Relaxed structures: CuO

Biaxial strain was applied to CuO in the (001) plane. Positive strain is tensile. The atoms and the rest of the lattice relaxed, so that the only stress is the imposed one.

CuO (P42/mmc), -3% biaxial strain in the (001) plane, relaxed in PBE (Quantum ESPRESSO) (doubtful):
{"group": "P4_2/mmc", "cell": {"a": 2.857, "c": 5.287}, "sites": [["Cu", "2c", 0, 0.5, 0], ["O", "2f", 0.5, 0.5, 0.25]]}

CuO (P42/mmc), -4.5% biaxial strain in the (001) plane, relaxed in PBE (Quantum ESPRESSO) (doubtful):
{"group": "P4_2/mmc", "cell": {"a": 2.813, "c": 5.344}, "sites": [["Cu", "2c", 0, 0.5, 0], ["O", "2f", 0.5, 0.5, 0.25]]}

CuO (P42/mmc), -4.5% biaxial strain in the (001) plane, other dimensions held, relaxed in PBE (Quantum ESPRESSO) (doubtful):
{"group": "P4_2/mmc", "cell": {"a": 2.813, "c": 5.159}, "sites": [["Cu", "2c", 0, 0.5, 0], ["O", "2f", 0.5, 0.5, 0.25]]}
